ScNbC2 (P4/mmm)

ScNbC2 was built from ScNbB2 (Pmc21; itself made from TiB by substitution) by replacing B by C.

VASP relaxed the cell in r2SCAN, with PBE PAW potentials (C, Sc_sv, Nb_sv), a 520 eV cutoff, Gaussian smearing of 0.1 eV. A copy was also relaxed with PBEsol (VASP) and the machine-learned potential MACE-MPA-0.

Computing times, on virtual CPUs of a shared server
Method | k-points | One run
r2SCAN (VASP) | 11×7×6 | not given
r2SCAN (GPAW) | 11×7×6 | 6 min on 6 CPUs
PBEsol (VASP) | 11×7×6 | not given
MACE-MPA-0 | n/a | under 1 s on 1 CPU
One run is the wall time to compute the 8-atom cell from scratch, at fixed geometry with those k-points, plus any analysis of its bands, orbitals and charges, which differs between methods.

An atom moved by 1.0 Å as the cell relaxed, so its bonds may not be those that it was built with. The density of states is a broadened average over interpolated bands, and can be 20% or more from the value at the Fermi level itself. The formation energy's elemental references include diamond-cubic C.

Formation energy (eV/atom): r2SCAN gives −0.763, PBEsol gives −0.655, MACE-MPA-0 gives −0.593
Volume per atom (Å³): r2SCAN gives 11.68, PBEsol gives 11.37, MACE-MPA-0 gives 11.93
Bulk modulus (GPa): MACE-MPA-0 gives 228
Density of states within 0.4 eV of E_F (states/eV per atom): r2SCAN gives 0.18, PBEsol gives 0.19

It has no band gap in r2SCAN, and the states at the Fermi level are mainly C p and Nb d.

At 0 K, MACE-MPA-0 finds no imaginary vibration in a supercell of 32 atoms.

{"space_group": "P4/mmm (No. 123)", "abc_angstrom": [3.222, 3.222, 4.501], "angles": [90, 90, 90], "sites": [["C", "1b", 0, 0, 0.5], ["C", "1c", 0.5, 0.5, 0], ["Sc", "1a", 0, 0, 0], ["Nb", "1d", 0.5, 0.5, 0.5]]}